Relaxed structures: Ge3N4

In Ge3N4, one N atom in 16 (site 1 of 2) was replaced by C or S. All runs used one cell of 28 atoms, in which the atoms and the lattice relaxed.

C substituting for N (site 1 of 2) in Ge3N4 (P63/m), 1 in 16, spin-polarized, relaxed in PBE (Quantum ESPRESSO):
{"group": "P-6", "cell": {"a": 8.185, "c": 6.215}, "sites": [["C", "1a", 0, 0, 0], ["Ge", "3j", 0.2682, 0.1641, 0], ["Ge", "3k", 0.2621, 0.1617, 0.5], ["Ge", "6l", 0.0737, 0.506, 0.2507], ["N", "1b", 0, 0, 0.5], ["N", "2h", "1/3", "2/3", 0.2498], ["N", "3j", 0.372, 0.0059, 0], ["N", "3k", 0.002, 0.3611, 0.5], ["N", "6l", 0.3407, 0.306, 0.252]]}

S substituting for N (site 1 of 2) in Ge3N4 (P63/m), 1 in 16, spin-polarized, relaxed in PBE (Quantum ESPRESSO):
{"group": "P-6", "cell": {"a": 8.311, "c": 6.31}, "sites": [["Ge", "3j", 0.3136, 0.1896, 0], ["Ge", "3k", 0.2591, 0.1592, 0.5], ["Ge", "6l", 0.0768, 0.5052, 0.2556], ["N", "1b", 0, 0, 0.5], ["N", "2h", "1/3", "2/3", 0.2496], ["N", "3j", 0.3765, 0.0042, 0], ["N", "3k", 0.0137, 0.3575, 0.5], ["N", "6l", 0.3561, 0.3109, 0.2582], ["S", "1a", 0, 0, 0]]}
